Relaxed structures: Al4PAsSb2

In Al4PAsSb2, one Al atom in 24 (next to 2 As and 2 Sb) was replaced by Zn, Cd or Pb. All runs used one cell of 48 atoms, in which the atoms and the lattice relaxed.

Zn substituting for Al (next to 2 As and 2 Sb) in Al4PAsSb2 (Amm2), 1 in 24, relaxed in r2SCAN:
{"group": "C2", "cell": {"a": 18.515, "b": 11.85, "c": 11.686, "beta": 108.78}, "sites": [["Al", "2a", 0, 0.5142, 0], ["Al", "2b", 0, 0.0136, 0.5], ["Al", "2b", 0, 0.5105, 0.5], ["Al", "4c", 0.0003, 0.2379, 0.2522], ["Al", "4c", 0.0013, 0.7385, 0.7544], ["Al", "4c", 0.1644, 0.7385, 0.0807], ["Al", "4c", 0.1647, 0.2378, 0.5792], ["Al", "4c", 0.1649, 0.0134, 0.3299], ["Al", "4c", 0.1659, 0.0121, 0.8335], ["Al", "4c", 0.1667, 0.5102, 0.3339], ["Al", "4c", 0.1673, 0.5139, 0.8336], ["Al", "4c", 0.1681, 0.2382, 0.0841], ["Al", "4c", 0.1687, 0.7381, 0.5877], ["As", "4c", 0.0834, 0.6253, 0.4171], ["As", "4c", 0.0835, 0.1255, 0.9163], ["As", "4c", 0.25, 0.1248, 0.7493], ["P", "4c", 0.0828, 0.1242, 0.4157], ["P", "4c", 0.0836, 0.6238, 0.9166], ["P", "4c", 0.2493, 0.1245, 0.2491], ["Sb", "4c", 0.0812, 0.8746, 0.1624], ["Sb", "4c", 0.0833, 0.8742, 0.667], ["Sb", "4c", 0.0833, 0.3737, 0.1665], ["Sb", "4c", 0.0837, 0.3749, 0.6665], ["Sb", "4c", 0.2491, 0.8744, 0.4984], ["Sb", "4c", 0.2491, 0.875, 0.9996], ["Zn", "2a", 0, 0.015, 0]]}

Zn substituting for Al (next to 2 As and 2 Sb) in Al4PAsSb2 (Amm2), 1 in 24, relaxed in PBEsol:
{"group": "C2", "cell": {"a": 18.48, "b": 11.792, "c": 11.671, "beta": 108.72}, "sites": [["Al", "2a", 0, 0.5144, 0], ["Al", "2b", 0, 0.0136, 0.5], ["Al", "2b", 0, 0.5105, 0.5], ["Al", "4c", 0.0005, 0.2375, 0.2525], ["Al", "4c", 0.0013, 0.7387, 0.7549], ["Al", "4c", 0.164, 0.7388, 0.0805], ["Al", "4c", 0.1645, 0.2377, 0.5788], ["Al", "4c", 0.165, 0.0129, 0.3302], ["Al", "4c", 0.166, 0.0122, 0.8334], ["Al", "4c", 0.1665, 0.5101, 0.3336], ["Al", "4c", 0.1672, 0.514, 0.8338], ["Al", "4c", 0.1682, 0.2377, 0.0845], ["Al", "4c", 0.169, 0.7379, 0.5881], ["As", "4c", 0.0831, 0.1248, "11/12"], ["As", "4c", 0.0834, 0.6257, 0.417], ["As", "4c", 0.2499, 0.6253, 0.2507], ["P", "4c", 0.0829, 0.1238, 0.4158], ["P", "4c", 0.0836, 0.6238, 0.9167], ["P", "4c", 0.2493, 0.1241, 0.2491], ["Sb", "4c", 0.0809, 0.8758, 0.1619], ["Sb", "4c", 0.0831, 0.3736, 0.1662], ["Sb", "4c", 0.0833, 0.8743, 0.667], ["Sb", "4c", 0.0837, 0.375, 0.6667], ["Sb", "4c", 0.2492, 0.8751, 0.9996], ["Sb", "4c", 0.2493, 0.8746, 0.4987], ["Zn", "2a", 0, 0.0148, 0]]}

Cd substituting for Al (next to 2 As and 2 Sb) in Al4PAsSb2 (Amm2), 1 in 24, relaxed in r2SCAN:
{"group": "C2", "cell": {"a": 18.574, "b": 11.882, "c": 11.718, "beta": 108.84}, "sites": [["Al", "2a", 0, 0.5138, 0], ["Al", "2b", 0, 0.0129, 0.5], ["Al", "2b", 0, 0.5105, 0.5], ["Al", "4c", 0.0003, 0.2402, 0.2547], ["Al", "4c", 0.002, 0.7362, 0.753], ["Al", "4c", 0.1648, 0.2376, 0.5791], ["Al", "4c", 0.1654, 0.014, 0.3309], ["Al", "4c", 0.1656, 0.7361, 0.0805], ["Al", "4c", 0.1658, 0.5099, 0.3339], ["Al", "4c", 0.1666, 0.0119, 0.831], ["Al", "4c", 0.1676, 0.5131, 0.8334], ["Al", "4c", 0.1686, 0.7381, 0.5877], ["Al", "4c", 0.1698, 0.2407, 0.0845], ["As", "4c", 0.0832, 0.6246, 0.4179], ["As", "4c", 0.0885, 0.1333, 0.9109], ["As", "4c", 0.2496, 0.6236, 0.2523], ["Cd", "2a", 0, 0.0177, 0], ["P", "4c", 0.0827, 0.1242, 0.4158], ["P", "4c", 0.0838, 0.6227, 0.9165], ["P", "4c", 0.2493, 0.1249, 0.249], ["Sb", "4c", 0.0831, 0.8739, 0.6668], ["Sb", "4c", 0.0831, 0.3732, 0.1662], ["Sb", "4c", 0.0841, 0.376, 0.6652], ["Sb", "4c", 0.0849, 0.8675, 0.1699], ["Sb", "4c", 0.2477, 0.8767, 0.9993], ["Sb", "4c", 0.2494, 0.8742, 0.4991]]}

Cd substituting for Al (next to 2 As and 2 Sb) in Al4PAsSb2 (Amm2), 1 in 24, relaxed in PBEsol:
{"group": "C2", "cell": {"a": 18.52, "b": 11.864, "c": 11.679, "beta": 108.9}, "sites": [["Al", "2a", 0, 0.514, 0], ["Al", "2b", 0, 0.0132, 0.5], ["Al", "2b", 0, 0.5109, 0.5], ["Al", "4c", 0.0005, 0.2404, 0.255], ["Al", "4c", 0.0021, 0.7361, 0.7534], ["Al", "4c", 0.1647, 0.2373, 0.5787], ["Al", "4c", 0.1651, 0.0141, 0.3303], ["Al", "4c", 0.1655, 0.7357, 0.0803], ["Al", "4c", 0.1659, 0.5099, 0.3342], ["Al", "4c", 0.1663, 0.012, 0.831], ["Al", "4c", 0.1677, 0.5133, 0.8333], ["Al", "4c", 0.1687, 0.7381, 0.588], ["Al", "4c", 0.17, 0.2408, 0.0848], ["As", "4c", 0.0833, 0.625, 0.4179], ["As", "4c", 0.088, 0.1333, 0.9113], ["As", "4c", 0.2497, 0.6236, 0.2523], ["Cd", "2a", 0, 0.0184, 0], ["P", "4c", 0.0827, 0.1238, 0.4156], ["P", "4c", 0.0839, 0.6223, 0.9165], ["P", "4c", 0.2492, 0.1247, 0.2489], ["Sb", "4c", 0.083, 0.8737, 0.6668], ["Sb", "4c", 0.0832, 0.3731, 0.1663], ["Sb", "4c", 0.0842, 0.3759, 0.665], ["Sb", "4c", 0.0843, 0.8678, 0.1685], ["Sb", "4c", 0.2475, 0.8766, 0.9993], ["Sb", "4c", 0.2492, 0.8742, 0.4986]]}

Pb substituting for Al (next to 2 As and 2 Sb) in Al4PAsSb2 (Amm2), 1 in 24, relaxed in r2SCAN:
{"group": "C2", "cell": {"a": 18.701, "b": 11.82, "c": 11.805, "beta": 108.82}, "sites": [["Al", "2a", 0, 0.512, 0], ["Al", "2b", 0, 0.0123, 0.5], ["Al", "2b", 0, 0.5114, 0.5], ["Al", "4c", 0.0016, 0.2422, 0.2586], ["Al", "4c", 0.0033, 0.7352, 0.7524], ["Al", "4c", 0.1642, 0.5089, 0.3333], ["Al", "4c", 0.1654, 0.2378, 0.5793], ["Al", "4c", 0.1658, 0.7351, 0.0793], ["Al", "4c", 0.1672, 0.5126, 0.8332], ["Al", "4c", 0.1675, 0.0133, 0.3352], ["Al", "4c", 0.1686, 0.738, 0.5868], ["Al", "4c", 0.1691, 0.0108, 0.8275], ["Al", "4c", 0.1716, 0.2421, 0.0868], ["As", "4c", 0.0828, 0.6247, 0.4176], ["As", "4c", 0.0943, 0.1407, 0.9037], ["As", "4c", 0.2479, 0.6239, 0.2533], ["P", "4c", 0.0832, 0.1237, 0.4169], ["P", "4c", 0.0837, 0.6222, 0.9167], ["P", "4c", 0.2497, 0.1243, 0.2496], ["Pb", "2a", 0, 0.0179, 0], ["Sb", "4c", 0.0828, 0.3724, 0.1655], ["Sb", "4c", 0.0833, 0.8736, 0.6662], ["Sb", "4c", 0.0843, 0.3764, 0.6642], ["Sb", "4c", 0.0885, 0.8635, 0.1783], ["Sb", "4c", 0.2472, 0.8774, 0.9993], ["Sb", "4c", 0.2492, 0.3744, 0.4984]]}

Pb substituting for Al (next to 2 As and 2 Sb) in Al4PAsSb2 (Amm2), 1 in 24, relaxed in PBEsol:
{"group": "C2", "cell": {"a": 18.617, "b": 11.787, "c": 11.763, "beta": 108.65}, "sites": [["Al", "2a", 0, 0.5141, 0], ["Al", "2b", 0, 0.0148, 0.5], ["Al", "2b", 0, 0.5097, 0.5], ["Al", "4c", 0.0028, 0.2411, 0.2578], ["Al", "4c", 0.0033, 0.7342, 0.7514], ["Al", "4c", 0.165, 0.5096, 0.3331], ["Al", "4c", 0.1653, 0.238, 0.5797], ["Al", "4c", 0.1666, 0.5144, 0.8329], ["Al", "4c", 0.1666, 0.7342, 0.0784], ["Al", "4c", 0.168, 0.0099, 0.8294], ["Al", "4c", 0.1681, 0.7384, 0.5866], ["Al", "4c", 0.1687, 0.0174, 0.337], ["Al", "4c", 0.1713, 0.2415, 0.089], ["As", "4c", 0.083, 0.6244, 0.418], ["As", "4c", 0.0908, 0.1377, 0.9086], ["As", "4c", 0.2491, 0.6243, 0.2522], ["P", "4c", 0.0833, 0.6231, 0.9166], ["P", "4c", 0.0834, 0.1246, 0.4174], ["P", "4c", 0.2494, 0.6251, 0.7498], ["Pb", "2a", 0, 0.0074, 0], ["Sb", "4c", 0.0826, 0.8747, 0.6656], ["Sb", "4c", 0.0828, 0.3741, 0.1653], ["Sb", "4c", 0.0842, 0.3754, 0.6661], ["Sb", "4c", 0.0916, 0.8627, 0.1835], ["Sb", "4c", 0.2486, 0.8771, 0.0004], ["Sb", "4c", 0.2496, 0.3749, 0.499]]}
